Relaxed structures: TiWSi4

Biaxial strain was applied to TiWSi4 in the (001) plane. Positive strain is tensile. Indices refer to the conventional cell of the ordered crystal (Amm2). The atoms and the rest of the lattice relaxed, so that the only stress is the imposed one.

TiWSi4 (Amm2), -0.8% biaxial strain in the (001) plane, relaxed in PBE (VASP):
{"group": "Amm2", "cell": {"a": 3.863, "b": 3.354, "c": 13.011}, "sites": [["Si", "2a", 0, 0, 0.2444], ["Si", "2a", 0, 0, 0.5598], ["Si", "2b", 0.5, 0, 0.4382], ["Si", "2b", 0.5, 0, 0.7588], ["Ti", "2b", 0.5, 0, 0.1021], ["W", "2a", 0, 0, 0.8968]]}

TiWSi4 (Amm2), +0.8% biaxial strain in the (001) plane, relaxed in PBE (VASP):
{"group": "Amm2", "cell": {"a": 3.925, "b": 3.408, "c": 12.833}, "sites": [["Si", "2a", 0, 0, 0.2452], ["Si", "2a", 0, 0, 0.5597], ["Si", "2b", 0.5, 0, 0.4369], ["Si", "2b", 0.5, 0, 0.7594], ["Ti", "2b", 0.5, 0, 0.1008], ["W", "2a", 0, 0, 0.898]]}

TiWSi4 (Amm2), +1.6% biaxial strain in the (001) plane, relaxed in PBE (VASP):
{"group": "Amm2", "cell": {"a": 3.956, "b": 3.435, "c": 12.765}, "sites": [["Si", "2a", 0, 0, 0.4404], ["Si", "2a", 0, 0, 0.7545], ["Si", "2b", 0.5, 0, 0.2402], ["Si", "2b", 0.5, 0, 0.5635], ["Ti", "2b", 0.5, 0, 0.8996], ["W", "2a", 0, 0, 0.1016]]}

TiWSi4 (Amm2), +1.6% biaxial strain in the (001) plane, other dimensions held, relaxed in PBE (VASP):
{"group": "Amm2", "cell": {"a": 3.956, "b": 3.435, "c": 12.912}, "sites": [["Si", "2a", 0, 0, 0.4415], ["Si", "2a", 0, 0, 0.7541], ["Si", "2b", 0.5, 0, 0.2402], ["Si", "2b", 0.5, 0, 0.563], ["Ti", "2b", 0.5, 0, 0.899], ["W", "2a", 0, 0, 0.1021]]}
